Relaxed structures: MnCoPd3Fe3

In MnCoPd3Fe3, every Fe atom was replaced by Cu or Pt. Each began in the structure of MnCoPd3Fe3, and the atoms and the lattice relaxed within its symmetry.

MnCoPd3Pt3 (Pmm2), held on the lattice of MnCoPd3Fe3, spin-polarized, relaxed in PBE (VASP):
{"group": "Pmm2", "cell": {"a": 3.717, "b": 3.794, "c": 7.702}, "sites": [["Co", "1a", 0, 0, 0.5], ["Mn", "1a", 0, 0, 0.9994], ["Pd", "1c", 0.5, 0, 0.7469], ["Pd", "1d", 0.5, 0.5, 0.501], ["Pd", "1d", 0.5, 0.5, 0.9991], ["Pt", "1b", 0, 0.5, 0.2528], ["Pt", "1b", 0, 0.5, 0.747], ["Pt", "1c", 0.5, 0, 0.2539]]}
